InNbSe2Te2 (Pm)

This crystal was modelled from RhNbSe2Te2 (Pm; itself made from PtTe2 by substitution) by replacing Rh by In.

How was it computed?
We optimised the atoms and lattice with plane-wave r2SCAN+rVV10 in VASP, keeping the symmetry. We then ran the hybrid HSE06 (VASP) and LDA (GPAW) on the result. For comparison we relaxed it with rev-vdW-DF2 (VASP).

Computing times, on virtual CPUs of a shared AMD EPYC server
Method | k-points | One run
r2SCAN+rVV10 (VASP) | 6×11×6 | not given
rev-vdW-DF2 (VASP) | 6×11×6 | not given
LDA (GPAW) | 6×11×6 | 5.1 min on 2 CPUs
r2SCAN+rVV10 (VASP, second run) | 6×11×6 | not given
HSE06 (VASP) | 6×10×6 | not given
N12-SX (VASP) | 4×6×4 | not given
One run is the wall time to compute the 6-atom cell from scratch, at fixed geometry with those k-points, plus any analysis of its bands, orbitals and charges, which differs between methods. HSE06 (VASP) takes its exact exchange from every second k-point along each axis.

HSE06 tends to make a metal's bands too wide and its moments too large, so a GGA is often nearer to measurement. The density of states is a broadened average over interpolated bands, and can be 20% or more from the value at the Fermi level itself.

Where are the atoms?
The crystal is monoclinic (Pm). Its primitive cell in fractional coordinates:
a, b, c = 7.096, 3.683, 6.422 Å; α, β, γ = 90°, 91.47°, 90°
Se 0.68 0 0.7506
Se 0.1619 0.5 0.7615
Nb 0.9862 0 0.9551
In 0.5154 0.5 0.0073
Te 0.8593 0.5 0.2627
Te 0.2973 0 0.2629

What does the calculation predict?
Property | Method and value
Formation energy (eV/atom) | r2SCAN+rVV10 gives −0.507, rev-vdW-DF2 gives −0.391
Volume per atom (Å³) | r2SCAN+rVV10 gives 27.97, rev-vdW-DF2 gives 27.67
Density of states at E_F (states/eV per atom) | r2SCAN+rVV10 gives 0.43, HSE06 gives 0.27, rev-vdW-DF2 gives 0.49, LDA gives 0.50

It has no band gap in r2SCAN+rVV10, and the states at the Fermi level are mainly Nb d and Te p. It has none in HSE06 either. BEEF-vdW in the program VASP disagrees on the volume per atom, giving 30.82 Å³.